Computed properties of Zn7S3Te4 (R3m)

The starting structure is that of ZnTe (F-43m), with 3/7 of the Te replaced by S in one ordered arrangement.

Structure relaxed by r2SCAN in the program VASP. Also run on that structure: the hybrid HSE06 (VASP). Relaxed separately: PBEsol (VASP).

Computing times, on virtual CPUs of a shared Intel Xeon server
Method | k-points | One run
r2SCAN (VASP) | 7×7×7 | 7.4 min on 16 CPUs
PBEsol (VASP) | 7×7×7 | 3.6 min on 4 CPUs
HSE06 (VASP) | 4×4×4 | 32 min on 16 CPUs
One run is the wall time to compute the 14-atom cell from scratch, at fixed geometry with those k-points, plus any analysis of its bands, orbitals and charges, which differs between methods.

Spin-orbit coupling is left out of the properties listed below, though the crystal holds Te. The formation energy's elemental references include the S8 molecule.

data_Zn7S3Te4
_symmetry_space_group_name_H-M 'R3m'
_symmetry_Int_Tables_number 160
_cell_length_a 4.115
_cell_length_b 4.115
_cell_length_c 70.409
_cell_angle_alpha 90
_cell_angle_beta 90
_cell_angle_gamma 120
loop_
_atom_site_label
_atom_site_fract_x
_atom_site_fract_y
_atom_site_fract_z
S1 0 0 0.468
S2 0 0 0.177
S3 0 0 0.6044
Zn1 0 0 0.3557
Zn2 0 0 0.0739
Zn3 0 0 0.7923
Zn4 0 0 0.5012
Zn5 0 0 0.21
Zn6 0 0 0.9287
Zn7 0 0 0.6375
Te1 0 0 0.0367
Te2 0 0 0.7548
Te3 0 0 0.8911
Te4 0 0 0.3185

Property | Method and value
Band gap (eV) | r2SCAN gives 0.76, HSE06 gives 1.27, PBEsol gives 0.26
Formation energy (eV/atom) | r2SCAN gives −0.668, PBEsol gives −0.505
Volume per atom (Å³) | r2SCAN gives 24.58, PBEsol gives 24.09
Harmonic-mean electron mass (m_e) | r2SCAN gives 0.163
Harmonic-mean hole mass (m_e) | r2SCAN gives 0.31

In r2SCAN the gap is direct; the valence edge is mainly Te p; the conduction edge is mainly Zn s and S s.

At 0 K, the machine-learned potential SevenNet-0 finds no imaginary vibration in a supercell of 56 atoms.